Relaxed structures: CaAu2O4

In CaAu2O4, one O atom in 16 was replaced by S or Se. All runs used one cell of 28 atoms, in which the atoms and the lattice relaxed.

CaAu2O4 (I41/a), relaxed in HSE06 (our DFT code):
{"group": "I4_1/a", "origin": 2, "cell": {"a": 6.028, "c": 10.04}, "sites": [["Au", "8c", 0, 0, 0], ["Ca", "4b", 0, 0.25, 0.625], ["O", "16f", 0.1572, 0.46, 0.827]]}

CaAu2O4 (I41/a), relaxed in r2SCAN+D4 (our DFT code):
{"group": "I4_1/a", "origin": 2, "cell": {"a": 5.986, "c": 10.047}, "sites": [["Au", "8c", 0, 0, 0], ["Ca", "4b", 0, 0.25, 0.625], ["O", "16f", 0.1559, 0.4543, 0.8252]]}

CaAu2O4 (started in I41/a), relaxed in optB88-vdW (CP2K):
{"group": "C2/c", "cell": {"a": 8.555, "b": 10.18, "c": 6.048, "beta": 134.98}, "sites": [["Au", "4b", 0, 0.5, 0], ["Au", "4d", 0.25, 0.25, 0.5], ["Ca", "4e", 0, 0.125, 0.75], ["O", "8f", 0.1572, 0.325, 0.1091], ["O", "8f", 0.202, 0.0752, 0.2942]]}

S substituting for O in CaAu2O4 (I41/a), 1 in 16, relaxed in HSE06 (our DFT code):
28
Lattice="-3.0718 3.0589 5.1176 3.0018 -3.0441 5.0673 6.1112 6.1407 -0.0329" pbc="T T T"
Au 3.067 4.621 1.272
O 1.33 0.848 2.017
O 4.811 5.178 2.063
O 4.029 1.781 2.985
O 2.094 4.419 3.004
Au 1.514 -0.111 3.781
Au 4.516 0.042 3.829
Au 4.567 6.142 3.8
S 0.912 1.92 4.526
O 7.02 1.771 4.59
O 5.168 4.403 4.578
O -1.037 4.401 4.676
Ca 3.229 3.265 5.09
Ca 3.05 9.156 5.061
O 4.312 1.059 5.542
O 1.719 -1.008 5.566
O 1.71 5.194 5.564
O 4.272 7.053 5.573
Au 6.084 4.612 6.342
Au -0.024 4.594 6.377
Au -0.126 1.486 6.465
O 4.327 4.077 7.141
O 1.624 2.096 7.245
Ca 2.917 0.129 7.337
Ca 3.006 6.121 7.635
O 7.021 4.842 8.076
O -1.06 1.115 8.207
Au 4.512 3.101 8.888

S substituting for O in CaAu2O4 (I41/a), 1 in 16, relaxed in PBEsol (our DFT code):
28
Lattice="-3.0374 3.0265 5.1159 2.9773 -3.0161 5.0736 6.0611 6.089 -0.0298" pbc="T T T"
Au 3.017 1.53 1.261
Au 3.044 4.578 1.275
O 1.273 0.874 2.011
O 4.807 5.127 2.053
Ca 6.026 3.039 2.529
O 3.983 1.805 3.004
O 2.069 4.336 3.015
Au 1.503 -0.103 3.783
Au 4.479 0.047 3.829
Au 4.537 6.084 3.805
S 0.897 1.93 4.522
O 6.969 1.789 4.588
O 5.14 4.329 4.568
O -1.014 4.326 4.652
Ca 3.204 3.229 5.112
Ca 3.036 9.068 5.063
O 1.741 -1.011 5.572
O 4.248 1.057 5.556
O 1.735 5.138 5.581
O 4.212 6.982 5.593
Au 6.042 4.569 6.349
Au -0.117 1.469 6.467
O 4.27 4.042 7.142
O 1.654 2.093 7.221
Ca 2.901 0.117 7.342
O 6.98 4.83 8.094
O -1.037 1.072 8.222
Au 4.483 3.067 8.897

S substituting for O in CaAu2O4 (I41/a), 1 in 16, relaxed in r2SCAN (our DFT code):
28
Lattice="-3.0536 3.0457 5.1344 2.9921 -3.0323 5.0896 6.0931 6.1255 -0.0288" pbc="T T T"
Au 3.031 1.54 1.265
Au 3.059 4.608 1.279
O 1.288 0.856 2.011
O 4.827 5.165 2.059
Ca 6.057 3.057 2.536
O 3.998 1.814 3.016
O 2.089 4.374 3.029
Au 1.51 -0.11 3.793
Au 4.5 0.052 3.844
Au 4.558 6.119 3.818
S 0.907 1.928 4.54
O 6.996 1.799 4.601
O 5.171 4.36 4.583
O -1.016 4.362 4.669
Ca 3.219 3.252 5.123
Ca 3.051 9.123 5.085
O 1.747 -1.01 5.592
O 4.272 1.061 5.578
O 1.738 5.181 5.602
O 4.242 7.019 5.613
Au 6.074 4.598 6.37
Au -0.115 1.478 6.489
O 4.296 4.065 7.163
O 1.657 2.115 7.252
Ca 2.914 0.126 7.375
O 7.008 4.855 8.123
O -1.039 1.084 8.247
Au 4.504 3.092 8.927

S substituting for O in CaAu2O4 (I41/a), 1 in 16, relaxed in r2SCAN+D4 (our DFT code):
28
Lattice="-3.0385 3.0313 5.1214 2.9799 -3.0199 5.0793 6.0663 6.0992 -0.0283" pbc="T T T"
Au 3.016 1.534 1.262
Au 3.046 4.586 1.277
O 1.273 0.854 2.003
O 4.814 5.144 2.051
Ca 6.03 3.043 2.532
O 3.974 1.815 3.015
O 2.082 4.346 3.026
Au 1.504 -0.11 3.784
Au 4.481 0.054 3.835
Au 4.54 6.091 3.809
S 0.9 1.925 4.526
O 6.964 1.797 4.589
O -1.005 4.336 4.649
O 5.154 4.333 4.57
Ca 3.205 3.234 5.115
Ca 3.04 9.081 5.074
O 1.748 -1.005 5.581
O 4.248 1.053 5.57
O 1.738 5.159 5.593
O 4.219 6.983 5.605
Au 6.05 4.576 6.357
Au -0.112 1.47 6.474
O 4.273 4.043 7.146
O 1.66 2.114 7.226
Ca 2.902 0.126 7.361
O 6.978 4.839 8.109
O -1.028 1.07 8.232
Au 4.487 3.076 8.908

S substituting for O in CaAu2O4 (I41/a), 1 in 16, relaxed in optB88-vdW (CP2K):
28
Lattice="-3.0624 3.0579 5.1855 3.0116 -3.049 5.1493 6.1276 6.1604 -0.0253" pbc="T T T"
Au 3.044 1.553 1.283
Au 3.08 4.628 1.296
O 1.262 0.882 2.028
O 4.882 5.183 2.076
Ca 6.091 3.072 2.571
O 4.016 1.85 3.062
O 2.101 4.361 3.072
Au 1.52 -0.106 3.833
Au 4.528 0.057 3.888
Au 1.53 6.147 3.88
Au 4.593 6.15 3.861
O 7.043 1.83 4.65
S 0.918 1.965 4.585
O 5.199 4.359 4.632
O -1.012 4.362 4.704
Ca 3.077 9.167 5.138
Ca 3.239 3.259 5.197
O 4.277 1.08 5.648
O 1.788 -1.022 5.655
O 1.777 5.2 5.674
O 4.252 7.058 5.683
Au 6.118 4.62 6.443
Au -0.107 1.482 6.559
O 4.311 4.08 7.241
O 1.701 2.136 7.31
Ca 2.939 0.117 7.456
O 7.066 4.903 8.22
O -1.043 1.069 8.339

Se substituting for O in CaAu2O4 (I41/a), 1 in 16, relaxed in HSE06 (our DFT code):
28
Lattice="-3.0873 3.0709 5.1483 3.0009 -3.0523 5.0859 6.1521 6.187 -0.0403" pbc="T T T"
Au 3.064 1.55 1.268
Au 3.095 4.66 1.28
O 1.359 0.82 2.023
O 4.84 5.214 2.076
O 4.063 1.793 2.984
O 2.119 4.469 3.013
Au 1.522 -0.147 3.788
Au 4.6 6.186 3.813
Au 4.521 0.059 3.855
Se 0.92 2.006 4.516
O 7.046 1.787 4.611
O 5.217 4.451 4.592
O -1.068 4.444 4.735
Ca 3.306 3.348 5.121
Ca 3.076 9.198 5.077
O 1.711 -1.031 5.586
O 4.338 1.106 5.557
O 1.706 5.234 5.587
O 4.289 7.088 5.593
Au 6.118 4.649 6.369
Au -0.165 1.478 6.526
O 4.358 4.119 7.176
Ca 2.886 0.172 7.261
O 1.582 2.097 7.317
Ca 3.018 6.155 7.674
O 7.049 4.873 8.103
O -1.097 1.061 8.268
Au 4.524 3.134 8.927

Se substituting for O in CaAu2O4 (I41/a), 1 in 16, relaxed in PBEsol (our DFT code):
28
Lattice="-3.0461 3.0323 5.1519 2.9726 -3.0164 5.098 6.1017 6.1314 -0.0345" pbc="T T T"
Au 3.03 1.549 1.274
Au 3.075 4.611 1.286
O 1.292 0.868 2.024
O 4.838 5.157 2.072
Ca 6.05 3.063 2.544
O 4.013 1.821 3.009
O 2.093 4.375 3.026
Au 1.506 -0.131 3.792
Au 4.574 6.122 3.823
Au 4.481 0.069 3.859
Au 1.525 6.114 3.851
Se 0.902 2.028 4.521
O 6.995 1.809 4.62
O 5.192 4.373 4.59
O -1.038 4.362 4.719
Ca 3.069 9.098 5.083
Ca 3.285 3.307 5.159
O 1.73 -1.034 5.589
O 4.274 1.109 5.575
O 1.738 5.166 5.611
O 4.233 7.01 5.622
Au 6.077 4.604 6.384
Au -0.153 1.458 6.538
O 4.305 4.083 7.192
Ca 2.874 0.148 7.264
O 1.615 2.092 7.302
O 7.014 4.864 8.127
O 5.031 7.148 8.257

Se substituting for O in CaAu2O4 (I41/a), 1 in 16, relaxed in r2SCAN (our DFT code):
28
Lattice="-3.0664 3.0555 5.1679 2.988 -3.0367 5.1096 6.1332 6.171 -0.0356" pbc="T T T"
Au 3.044 1.559 1.276
Au 3.089 4.645 1.288
O 1.31 0.838 2.017
O 4.858 5.199 2.072
Ca 6.081 3.08 2.545
O 4.027 1.831 3.018
O 2.114 4.421 3.038
Au 1.515 -0.143 3.8
Au 4.593 6.161 3.832
Au 4.501 0.074 3.872
Se 0.915 2.016 4.536
O 7.02 1.817 4.625
O 5.222 4.407 4.599
O -1.045 4.404 4.73
Ca 3.079 9.16 5.107
Ca 3.297 3.333 5.155
O 1.737 -1.034 5.61
O 4.296 1.114 5.595
O 1.735 5.217 5.629
O 4.259 7.05 5.637
Au 6.107 4.635 6.398
Au -0.154 1.468 6.555
O 4.327 4.108 7.203
Ca 2.882 0.165 7.302
O 1.614 2.118 7.328
O 7.037 4.889 8.151
O 5.057 7.201 8.276
Au 4.516 3.126 8.971

Se substituting for O in CaAu2O4 (I41/a), 1 in 16, relaxed in optB88-vdW (CP2K):
28
Lattice="-3.0749 3.0664 5.222 3.0106 -3.0496 5.1729 6.1705 6.2007 -0.0285" pbc="T T T"
Au 3.058 1.573 1.295
Au 3.111 4.66 1.309
O 1.278 0.881 2.038
O 4.91 5.215 2.098
Ca 6.117 3.096 2.588
O 4.041 1.868 3.072
O 2.119 4.401 3.082
Au 1.524 -0.14 3.838
Au 4.534 0.076 3.915
Au 1.548 6.181 3.91
Au 4.63 6.192 3.883
Se 0.927 2.062 4.582
O 7.076 1.845 4.685
O 5.259 4.407 4.654
O -1.031 4.396 4.764
Ca 3.326 3.336 5.244
Ca 3.109 9.199 5.165
O 1.776 -1.049 5.671
O 4.307 1.126 5.667
O 1.781 5.229 5.707
O 4.274 7.092 5.713
Au 6.156 4.657 6.48
Au -0.144 1.471 6.632
O 4.347 4.134 7.295
Ca 2.913 0.146 7.38
O 1.662 2.132 7.387
O 7.104 4.938 8.255
O 5.095 7.208 8.382
